Computed properties of TiTaMo2 (Imm2)

The starting structure is that of Ti (Im-3m), with 1/2 of the Ti replaced by Mo and 1/4 of the Ti replaced by Ta in one ordered arrangement.

Method
PBEsol: plane-wave DFT (VASP), gave the structure
SevenNet-0: machine-learned potential, relaxed for itself

Computing times, on virtual CPUs of a shared server
Method | k-points | One run
PBEsol (VASP) | 13×13×13 | 4.8 min on 1 CPU
SevenNet-0 | n/a | under 1 s on 1 CPU
One run is the wall time to compute the 4-atom cell from scratch, at fixed geometry with those k-points, plus any analysis of its bands, orbitals and charges, which differs between methods.

The density of states is a broadened average over interpolated bands, and can be 20% or more from the value at the Fermi level itself. The Fermi velocity is from interpolated bands, which at times puts it 10 to 20% too low.

Structure
data_TiTaMo2
_symmetry_space_group_name_H-M 'Imm2'
_symmetry_Int_Tables_number 44
_cell_length_a 3.157
_cell_length_b 4.439
_cell_length_c 9.091
_cell_angle_alpha 90
_cell_angle_beta 90
_cell_angle_gamma 90
loop_
_atom_site_label
_atom_site_fract_x
_atom_site_fract_y
_atom_site_fract_z
Ti1 0 0 0.0073
Mo1 0 0 0.4925
Mo2 0.5 0 0.2579
Ta1 0 0.5 0.2423

Properties
Formation energy (eV/atom): PBEsol gives −0.157, SevenNet-0 gives −0.300
Volume per atom (Å³): PBEsol gives 15.93, SevenNet-0 gives 16.52
Bulk modulus (GPa): SevenNet-0 gives 207
Density of states at E_F (states/eV per atom): PBEsol gives 0.85
Mean Fermi velocity (10⁵ m/s): PBEsol gives 4.4

It has no band gap in PBEsol, and the states at the Fermi level are mainly Mo d and Ti d.

Stability
At 0 K, SevenNet-0 finds no imaginary vibration in a supercell of 64 atoms.